Relaxed structures: MgZn2O3

Biaxial strain was applied to MgZn2O3 in the (100) plane. Positive strain is tensile. Indices refer to the conventional cell of the ordered crystal (I-4m2). On the cubic axes of the simpler crystal in which Mg and Zn aren't told apart, (100) is of the type {110}. The atoms and the rest of the lattice relaxed, so that the only stress is the imposed one.

MgZn2O3 (I-4m2), -0.5% biaxial strain in the (100) plane, relaxed in PBEsol (VASP):
{"group": "Imm2", "cell": {"a": 3.226, "b": 3.257, "c": 13.457}, "sites": [["Mg", "2a", 0, 0, 0.4997], ["O", "2b", 0, 0.5, 0.0827], ["O", "2b", 0, 0.5, 0.4181], ["O", "2b", 0, 0.5, 0.7504], ["Zn", "2a", 0, 0, 0.1659], ["Zn", "2a", 0, 0, 0.8333]]}

MgZn2O3 (I-4m2), +0.5% biaxial strain in the (100) plane, relaxed in PBEsol (VASP):
{"group": "Imm2", "cell": {"a": 3.227, "b": 3.258, "c": 13.592}, "sites": [["Mg", "2a", 0, 0, 0.4997], ["O", "2b", 0, 0.5, 0.0827], ["O", "2b", 0, 0.5, 0.418], ["O", "2b", 0, 0.5, 0.7504], ["Zn", "2a", 0, 0, 0.166], ["Zn", "2a", 0, 0, 0.8332]]}

MgZn2O3 (I-4m2), +1% biaxial strain in the (100) plane, other dimensions held, relaxed in PBEsol (VASP):
{"group": "Imm2", "cell": {"a": 3.242, "b": 3.274, "c": 13.66}, "sites": [["Mg", "2a", 0, 0, 0.4997], ["O", "2b", 0, 0.5, 0.0828], ["O", "2b", 0, 0.5, 0.4179], ["O", "2b", 0, 0.5, 0.7504], ["Zn", "2a", 0, 0, 0.1661], ["Zn", "2a", 0, 0, 0.8332]]}
